Relaxed structures: In2Au4SbBi

In In2Au4SbBi, every In atom was replaced by Sn or Tl. Each began in the structure of In2Au4SbBi, and the atoms and the lattice relaxed within its symmetry.

In2Au4SbBi (Fmmm), relaxed in PBEsol (VASP):
{"group": "Fmmm", "cell": {"a": 8.037, "b": 8.059, "c": 11.414}, "sites": [["Au", "8e", 0.25, 0.25, 0], ["Au", "8i", 0, 0, 0.2554], ["Bi", "4a", 0, 0, 0], ["In", "8f", 0.25, 0.25, 0.25], ["Sb", "4b", 0, 0, 0.5]]}
